Relaxed structures: AsSeCl

Sheets with different numbers of (0001) layers were taken from layered AsSeCl, stacked as in the bulk. Each sheet stands free in vacuum, and its atoms and in-plane lattice relaxed.

AsSeCl (P3m1), relaxed in r2SCAN+D3(BJ) (VASP):
{"group": "P3m1", "cell": {"a": 3.7, "c": 6.04}, "sites": [["As", "1b", "1/3", "2/3", 0.0034], ["Cl", "1a", 0, 0, 0.7255], ["Se", "1c", "2/3", "1/3", 0.2429]]}

A sheet of AsSeCl (P3m1), 1 layer, relaxed in r2SCAN+D3(BJ) (VASP):
3
Lattice="3.7026 0 0 -1.8513 3.2066 0 0 0 16.1623" pbc="T T F"
Cl 0 2.138 6.545
As 0 0 8.174
Se 1.851 1.069 9.634

A sheet of AsSeCl (P3m1), 1 layer, relaxed in rev-vdW-DF2 (VASP):
3
Lattice="3.7208 0 0 -1.8604 3.2223 0 0 0 16.1623" pbc="T T F"
Cl 0 2.148 6.531
As 0 0 8.169
Se 1.86 1.074 9.653

A sheet of AsSeCl (P3m1), 2 layers, relaxed in r2SCAN+D3(BJ) (VASP):
6
Lattice="3.7032 0 0 -1.8516 3.2071 0 0 0 22.1558" pbc="T T F"
Cl 0 2.138 6.472
As 0 0 8.101
Se 1.852 1.069 9.559
Cl 0 2.138 12.612
As 0 0 14.242
Se 1.852 1.069 15.699

A sheet of AsSeCl (P3m1), 2 layers, relaxed in rev-vdW-DF2 (VASP):
6
Lattice="3.7253 0 0 -1.8626 3.2262 0 0 0 22.1558" pbc="T T F"
Cl 0 2.151 6.483
As 0 0 8.119
Se 1.863 1.075 9.603
Cl 0 2.151 12.573
As 0 0 14.215
Se 1.863 1.075 15.695

A sheet of AsSeCl (P3m1), 3 layers, relaxed in r2SCAN+D3(BJ) (VASP):
9
Lattice="3.7041 0 0 -1.852 3.2078 0 0 0 28.1493" pbc="T T F"
Cl 0 2.139 6.402
As 0 0 8.034
Se 1.852 1.069 9.491
Cl 0 2.139 12.535
As 0 0 14.173
Se 1.852 1.069 15.626
Cl 0 2.139 18.673
As 0 0 20.307
Se 1.852 1.069 21.759

A sheet of AsSeCl (P3m1), 3 layers, relaxed in rev-vdW-DF2 (VASP):
9
Lattice="3.7273 0 0 -1.8636 3.2279 0 0 0 28.1493" pbc="T T F"
Cl 0 2.152 6.427
As 0 0 8.067
Se 1.864 1.076 9.549
Cl 0 2.152 12.516
As 0 0 14.166
Se 1.864 1.076 15.645
Cl 0 2.152 18.622
As 0 0 20.267
Se 1.864 1.076 21.742
